WTi5ZrN7 (R3m)

This crystal was derived from CrTi5HfN7 (R3m; itself made from TiN by substitution) by replacing Hf by Zr, then replacing Cr by W.

How was it computed?
The geometry is from PBEsol (our DFT code, 420 eV cutoff) under symmetry constraints. Values from the machine-learned potential SevenNet-l3i5 follow a separate relaxation.

Computing times, on virtual CPUs of a shared AMD EPYC server
Method | k-points | One run
PBEsol (our DFT code) | 12×12×12 | 1.7 min on 2 CPUs
r2SCAN (VASP) | 12×12×12 | not given
r2SCAN-L (VASP) | 12×12×12 | not given
SevenNet-l3i5 | n/a | under 1 s on 1 CPU
PBEsol+DMFT (w2dynamics) | 12×12×12 | not given
One run is the wall time to compute the 14-atom cell from scratch, at fixed geometry with those k-points, plus any analysis of its bands, orbitals and charges, which differs between methods. DMFT's k-points and times are for primitive cells, which can have fewer atoms, and one run covers its bands and all the iterations of its loop.

A machine-learned potential finds that this structure, once disturbed, distorts and gains at least 14 meV per atom. The density of states is a broadened average over interpolated bands, and can be 20% or more from the value at the Fermi level itself.

Where are the atoms?
The crystal is trigonal (R3m). Its primitive cell in extended XYZ format, in Å:
14
Lattice="-3.0085 0 0 1.5043 -2.6055 0 1.5043 0.8685 17.3667" pbc="T T T"
N 1.504 -0.868 16.105
N 0 -1.737 13.702
N 0 0 11.295
N 1.504 -0.868 8.905
N 0 -1.737 6.076
N 0 0 3.541
N -1.504 -0.868 1.157
Ti 0 -1.737 17.31
Ti 0 0 14.895
Ti 1.504 -0.868 12.505
Ti 0 -1.737 10.075
Ti 0 -1.737 2.332
W -1.504 -0.868 4.825
Zr 0 0 7.525

What does the calculation predict?
Method | Formation energy (eV/atom) | Volume per atom (Å³) | Bulk modulus (GPa) | Density of states within 0.4 eV of E_F (states/eV per atom)
PBEsol | −1.642 | 9.72 | n/a | 0.42
SevenNet-l3i5 | −1.479 | 10.07 | 268 | n/a

It has no band gap in PBEsol. Dynamical mean-field theory (PBEsol+DMFT in w2dynamics; U = 4.6 eV and J = 0.57 eV on Ti d; a static U of 6 eV on N p) describes the paramagnet at 600 K. Such results depend on U and J, and some true Mott insulators stay metals. The paramagnet is a Fermi liquid. It has a mass enhancement of 1.1 and no large unscreened d moment.

What is known of its stability?
At 0 K, SevenNet-l3i5 finds it unstable, with imaginary vibration in a supercell of 56 atoms (down to 137i cm⁻¹).